Relaxed structures from a DFT study of Mn on In's site in InP (F-43m)

They can include metastable forms, forms that only their symmetry keeps from distorting, and reference structures, such as a clean host or a free molecule. Many lattices were held, and may come from another functional.

A supercell with the defect (31 In, 1 Mn and 32 P atoms, charge -1, net moment 5 μB), relaxed in r2SCAN:
64
Lattice="0 11.8937 0 -11.8937 0 0 0 0 11.8937" pbc="T T T"
Mn -0.001 0.002 0.001
In -8.952 2.941 0.029
In -5.948 5.946 0.001
In -0.001 5.945 0.001
In -2.942 8.952 0.029
In -5.948 11.892 0.001
P -10.471 1.424 1.421
P -1.42 10.474 1.42
P -4.45 1.486 1.484
P -7.437 4.457 1.482
P -1.484 4.452 1.484
P -10.408 7.443 1.484
P -4.454 7.44 1.481
P -7.442 10.41 1.484
In -8.953 0.028 2.943
In -11.867 2.941 2.943
In -0.029 8.951 2.942
In -2.943 11.864 2.943
In -5.946 2.967 2.969
In -8.927 5.948 2.969
In -2.969 5.945 2.968
In -5.949 8.925 2.969
P -10.408 10.41 4.45
P -7.437 1.484 4.455
P -1.484 1.486 4.45
P -10.41 4.457 4.455
P -4.458 4.46 4.458
P -7.434 7.436 4.458
P -1.481 7.439 4.454
P -4.454 10.412 4.454
In -8.927 2.966 5.95
In -2.969 2.967 5.946
In -5.948 5.945 5.948
In -0.001 5.946 5.948
In -8.927 8.925 5.946
In -2.968 8.925 5.949
In -5.948 11.892 5.948
In -0.001 11.892 5.948
P -10.408 1.486 7.442
P -4.455 1.484 7.437
P -7.434 4.46 7.434
P -1.482 4.457 7.437
P -10.41 7.44 7.437
P -4.458 7.436 7.434
P -7.438 10.412 7.438
P -1.484 10.41 7.442
In -5.95 2.966 8.927
In -8.927 5.945 8.927
In -2.969 5.947 8.927
In -5.946 8.925 8.927
In -2.943 0.027 8.952
In -0.029 2.941 8.953
In -11.867 8.951 8.953
In -8.954 11.864 8.954
P -7.442 1.486 10.408
P -10.408 4.452 10.407
P -4.455 4.456 10.41
P -7.437 7.439 10.41
P -1.484 7.443 10.408
P -4.45 10.41 10.408
P -1.421 1.423 10.47
P -10.472 10.473 10.472
In -2.943 2.941 11.866
In -8.953 8.951 11.867

A supercell with the defect (107 In, 1 Mn and 108 P atoms, charge -1, net moment 5 μB), relaxed in r2SCAN:
216
Lattice="0 17.8406 0 -17.8406 0 0 0 0 17.8406" pbc="T T T"
Mn -17.839 0.001 0
In -11.91 0 0
In -5.931 0 0
In -14.903 2.938 0.031
In -8.92 2.969 0
In -11.901 5.94 0.002
In -5.94 5.94 -0.001
In 0 5.931 0
In -14.872 8.92 0
In -8.92 8.92 0.001
In -2.969 8.921 0
In -11.9 11.9 -0.001
In -5.939 11.901 0.002
In 0 11.91 0
In -8.92 14.872 0
In -2.937 14.904 0.029
P -16.421 1.42 1.422
P -1.418 16.422 1.418
P -10.411 1.485 1.485
P -4.446 1.485 1.485
P -1.485 4.446 1.485
P -13.389 4.452 1.482
P -7.431 4.457 1.486
P -16.355 7.43 1.485
P -10.409 7.432 1.485
P -4.457 7.432 1.486
P -13.383 10.409 1.487
P -7.431 10.409 1.485
P -1.485 10.411 1.485
P -16.355 13.394 1.485
P -10.409 13.384 1.486
P -4.451 13.39 1.48
P -13.394 16.356 1.485
P -7.429 16.356 1.485
In -14.902 0.03 2.939
In -17.811 2.939 2.938
In -0.029 14.904 2.937
In -2.936 17.812 2.937
In -8.92 0 2.969
In -11.901 2.972 2.972
In -5.935 2.965 2.965
In -14.869 5.939 2.972
In -8.92 5.944 2.971
In -2.965 5.935 2.965
In -11.897 8.921 2.971
In -5.943 8.92 2.97
In 0 8.92 2.969
In -14.876 11.905 2.965
In -8.92 11.897 2.971
In -2.971 11.902 2.971
In -11.905 14.875 2.965
In -5.938 14.869 2.971
P -1.485 1.486 4.447
P -16.355 16.356 4.446
P -13.388 1.482 4.453
P -7.431 1.487 4.457
P -16.359 4.453 4.453
P -10.408 4.459 4.459
P -4.458 4.459 4.458
P -13.382 7.433 4.459
P -7.433 7.433 4.458
P -1.486 7.432 4.457
P -16.354 10.409 4.457
P -10.408 10.408 4.458
P -4.458 10.409 4.458
P -13.382 13.382 4.458
P -7.432 13.383 4.458
P -1.48 13.389 4.451
P -10.409 16.354 4.457
P -4.451 16.36 4.451
In -11.9 0.001 5.94
In 0 0 5.931
In -14.869 2.972 5.94
In -8.92 2.97 5.944
In -2.965 2.965 5.935
In -11.896 5.945 5.946
In -5.944 5.944 5.944
In 0.001 5.94 5.94
In -14.87 8.921 5.944
In -8.92 8.921 5.945
In -2.971 8.92 5.943
In -11.897 11.897 5.944
In -5.944 11.896 5.945
In -0.002 11.901 5.94
In -14.876 14.876 5.936
In -8.92 14.87 5.943
In -2.971 14.869 5.938
In -5.94 17.839 5.939
P -16.355 1.485 7.43
P -10.409 1.485 7.432
P -4.457 1.487 7.431
P -13.382 4.458 7.433
P -7.433 4.459 7.433
P -1.487 4.457 7.431
P -16.356 7.432 7.432
P -10.407 7.433 7.433
P -4.458 7.433 7.432
P -13.382 10.408 7.433
P -7.433 10.408 7.433
P -1.485 10.409 7.431
P -16.354 13.384 7.431
P -10.408 13.382 7.433
P -4.458 13.383 7.432
P -13.384 16.354 7.431
P -7.431 16.356 7.431
P -1.485 16.356 7.43
In -14.872 0 8.921
In -8.92 -0.001 8.92
In -2.969 0 8.92
In -11.897 2.97 8.921
In -5.944 2.97 8.92
In 0 2.969 8.92
In -14.871 5.943 8.922
In -8.921 5.944 8.921
In -2.971 5.944 8.92
In -11.896 8.92 8.921
In -5.945 8.92 8.92
In -0.001 8.92 8.92
In -14.871 11.897 8.92
In -8.92 11.896 8.92
In -2.971 11.897 8.92
In -11.897 14.87 8.92
In -5.943 14.87 8.921
In 0 14.872 8.92
P -13.384 1.486 10.41
P -7.432 1.485 10.409
P -1.485 1.485 10.411
P -16.355 4.457 10.41
P -10.408 4.458 10.408
P -4.459 4.459 10.408
P -13.382 7.433 10.408
P -7.433 7.433 10.407
P -1.485 7.432 10.409
P -16.356 10.409 10.409
P -10.407 10.407 10.407
P -4.458 10.408 10.407
P -13.382 13.382 10.408
P -7.433 13.382 10.407
P -1.486 13.384 10.409
P -16.355 16.355 10.411
P -10.409 16.355 10.409
P -4.457 16.354 10.409
In -5.94 0.001 11.9
In 0 0 11.91
In -14.876 2.964 11.906
In -8.922 2.97 11.897
In -2.972 2.972 11.901
In -11.897 5.943 11.897
In -5.946 5.945 11.896
In -0.003 5.94 11.901
In -14.871 8.919 11.897
In -8.921 8.92 11.896
In -2.971 8.921 11.897
In -11.896 11.895 11.896
In -5.944 11.897 11.896
In 0.001 11.901 11.901
In -14.869 14.868 11.902
In -8.92 14.87 11.897
In -2.965 14.876 11.905
In -11.901 17.838 11.901
P -16.356 1.484 13.395
P -10.41 1.486 13.384
P -4.453 1.482 13.388
P -13.383 4.458 13.383
P -7.433 4.458 13.382
P -1.482 4.452 13.389
P -16.355 7.431 13.384
P -10.408 7.433 13.382
P -4.459 7.433 13.382
P -13.382 10.407 13.382
P -7.433 10.408 13.382
P -1.487 10.409 13.384
P -16.359 13.388 13.388
P -10.408 13.382 13.382
P -4.458 13.382 13.382
P -13.389 16.359 13.389
P -7.431 16.354 13.383
P -1.485 16.356 13.394
In -8.92 0 14.872
In -2.938 0.03 14.902
In -0.031 2.937 14.903
In -11.906 2.964 14.876
In -5.94 2.972 14.869
In -14.876 5.935 14.876
In -8.922 5.943 14.871
In -2.972 5.939 14.869
In -11.897 8.919 14.871
In -5.944 8.921 14.87
In 0 8.92 14.872
In -14.869 11.901 14.869
In -8.92 11.897 14.87
In -2.965 11.905 14.876
In -17.811 14.902 14.902
In -11.901 14.868 14.869
In -5.935 14.876 14.876
In -14.903 17.81 14.903
P -1.421 1.419 16.421
P -13.395 1.485 16.356
P -7.43 1.485 16.355
P -16.356 4.445 16.356
P -10.41 4.457 16.354
P -4.453 4.452 16.359
P -13.384 7.431 16.354
P -7.432 7.432 16.356
P -1.485 7.43 16.355
P -16.355 10.411 16.355
P -10.409 10.409 16.356
P -4.457 10.409 16.354
P -13.388 13.388 16.359
P -7.431 13.384 16.354
P -1.485 13.395 16.355
P -16.421 16.419 16.421
P -10.411 16.355 16.355
P -4.446 16.356 16.355
In -2.938 2.938 17.811
In -14.902 14.902 17.811

A supercell with the defect (31 In, 1 Mn and 32 P atoms, charge -1, net moment 5 μB), relaxed in HSE06 with r2SCAN's correction to the forces for the k-mesh:
64
Lattice="0 11.8446 0 -11.8446 0 0 0 0 11.8446" pbc="T T T"
Mn -0.003 0.001 0.007
In -8.908 2.937 0.026
In -5.923 5.921 0
In -0.001 5.92 0.001
In -2.937 8.907 0.028
In -5.923 11.843 0.001
P -10.405 1.441 1.436
P -1.439 10.406 1.44
P -4.433 1.479 1.478
P -7.403 4.442 1.477
P -1.479 4.434 1.478
P -10.365 7.412 1.478
P -4.44 7.405 1.477
P -7.411 10.366 1.478
In -8.91 0.027 2.937
In -11.818 2.936 2.937
In -0.029 8.906 2.938
In -2.939 11.815 2.939
In -5.921 2.955 2.956
In -8.89 5.923 2.956
In -2.957 5.92 2.956
In -5.926 8.888 2.956
P -7.403 1.478 4.439
P -1.478 1.48 4.432
P -10.366 4.441 4.439
P -4.44 4.441 4.439
P -7.404 7.405 4.44
P -1.478 7.404 4.44
P -10.365 10.366 4.432
P -4.441 10.366 4.441
In -5.924 0 5.924
In -8.889 2.955 5.924
In -2.956 2.955 5.921
In -5.923 5.921 5.922
In 0.001 5.921 5.924
In -8.89 8.889 5.921
In -2.957 8.887 5.926
In -0.001 11.843 5.923
P -10.364 1.48 7.409
P -4.438 1.479 7.404
P -7.403 4.442 7.402
P -1.477 4.441 7.403
P -10.366 7.407 7.404
P -4.44 7.404 7.403
P -7.405 10.368 7.405
P -1.478 10.366 7.411
In -2.936 0.027 8.91
In -0.027 2.936 8.909
In -5.924 2.955 8.889
In -8.889 5.921 8.889
In -2.956 5.923 8.889
In -11.818 8.909 8.91
In -5.921 8.888 8.89
In -8.911 11.817 8.911
P -1.435 1.438 10.406
P -7.409 1.48 10.364
P -10.364 4.435 10.363
P -4.439 4.441 10.365
P -7.404 7.406 10.366
P -1.478 7.412 10.364
P -10.408 10.411 10.409
P -4.432 10.366 10.364
In -2.937 2.934 11.817
In -8.911 8.908 11.818

A supercell with the defect (31 In, 1 Mn and 32 P atoms, charge -1, net moment 5 μB), relaxed in PBEsol with r2SCAN's correction to the forces for the k-mesh:
64
Lattice="0 11.8636 0 -11.8636 0 0 0 0 11.8636" pbc="T T T"
In -5.933 -0.001 0.001
Mn -0.001 -0.001 0.001
In -8.939 2.925 0.032
In -5.933 5.931 0.001
In -0.001 5.931 0.001
In -2.927 8.937 0.032
P -10.477 1.387 1.385
P -1.385 10.479 1.385
P -4.436 1.481 1.479
P -7.423 4.441 1.476
P -1.479 4.438 1.479
P -10.383 7.427 1.479
P -4.439 7.425 1.476
P -7.425 10.385 1.479
In -8.939 0.03 2.927
In -11.834 2.925 2.927
In -0.032 8.937 2.927
In -2.927 11.832 2.927
In -5.931 2.958 2.96
In -8.905 5.933 2.96
In -2.96 5.929 2.96
In -5.935 8.903 2.96
P -7.423 1.478 4.439
P -1.479 1.481 4.436
P -10.385 4.441 4.439
P -4.446 4.448 4.446
P -7.415 7.417 4.446
P -1.476 7.425 4.439
P -10.383 10.385 4.436
P -4.439 10.387 4.439
In -5.933 -0.001 5.933
In -0.001 -0.001 5.933
In -8.905 2.958 5.935
In -2.96 2.958 5.931
In -5.933 5.931 5.933
In -0.001 5.931 5.933
In -8.905 8.903 5.931
In -2.96 8.903 5.935
P -10.383 1.481 7.425
P -4.439 1.478 7.423
P -7.415 4.448 7.416
P -1.476 4.441 7.423
P -10.385 7.425 7.423
P -4.446 7.417 7.416
P -7.423 10.387 7.423
P -1.479 10.385 7.425
In -2.927 0.03 8.939
In -0.032 2.925 8.939
In -5.935 2.958 8.905
In -8.905 5.929 8.905
In -2.96 5.933 8.905
In -11.834 8.937 8.939
In -5.931 8.903 8.905
In -8.939 11.832 8.939
P -7.425 1.481 10.383
P -10.383 4.438 10.383
P -4.439 4.441 10.386
P -7.423 7.425 10.386
P -1.479 7.427 10.383
P -4.436 10.385 10.383
P -1.385 1.387 10.477
P -10.477 10.479 10.477
In -2.927 2.925 11.834
In -8.939 8.937 11.834
